Orthorhombic Al2InGaPSb3 from first principles

Al2InGaPSb3 was derived from In3GaPSb3 (Amm2; itself made from InSb by substitution) by replacing 66.7% of the In by Al in an ordered pattern.

Method
Structure relaxed by r2SCAN in our DFT code. Relaxed separately: PBEsol (our DFT code) and the machine-learned potential MACE-MPA-0.

Computing times, on virtual CPUs of a shared AMD EPYC server
Method | k-points | One run
r2SCAN (our DFT code) | 9×6×6 | 1.9 min on 1 CPU
PBEsol (our DFT code) | 9×6×6 | 96 s on 1 CPU
SCAN+rVV10 (VASP) | 9×6×6 | not given
r2SCAN+D3(BJ) (our DFT code) | 9×6×6 | 78 s on 1 CPU
HSE06 (our DFT code) | 9×6×6 | 68 s on 8 CPUs
MACE-MPA-0 | n/a | under 1 s on 1 CPU
One run is the wall time to compute the 8-atom cell from scratch, at fixed geometry with those k-points, plus any analysis of its bands, orbitals and charges, which differs between methods.

The formation energy's elemental references include orthorhombic P. The hardness isn't simulated, but is estimated as 0.151 times the shear modulus, by Teter's empirical rule. In tests on known covalent crystals, that was typically within 20% of the measured hardness, and at times 50% off. It leaves out the hardening of real samples by alloying, dopants and other defects.

Properties
Property | Method and value
Formation energy (eV/atom) | r2SCAN gives −0.234, PBEsol gives −0.100, MACE-MPA-0 gives −0.156
Volume per atom (Å³) | r2SCAN gives 28.33, PBEsol gives 27.97, MACE-MPA-0 gives 29.01
Bulk modulus (GPa) | PBEsol gives 53, MACE-MPA-0 gives 50
Vickers hardness estimate (GPa) | PBEsol gives 4.0, MACE-MPA-0 gives 3.4

It has no band gap in r2SCAN.

Stability
At 0 K, r2SCAN finds no imaginary vibration at the zone centre. Its r2SCAN energy of mixing from In3GaPSb3 and Al3GaPSb3 in the Amm2 structure is +22 meV/atom.

Structure
data_Al2InGaPSb3
_symmetry_space_group_name_H-M 'Amm2'
_symmetry_Int_Tables_number 38
_cell_length_a 4.313
_cell_length_b 8.632
_cell_length_c 12.177
_cell_angle_alpha 90
_cell_angle_beta 90
_cell_angle_gamma 90
loop_
_atom_site_label
_atom_site_fract_x
_atom_site_fract_y
_atom_site_fract_z
P1 0 0 0.3763
Ga1 0.5 0 0.4904
Al1 0 0.2307 0.2571
In1 0.5 0 0.9983
Sb1 0.5 0.2567 0.1299
Sb2 0 0 0.8611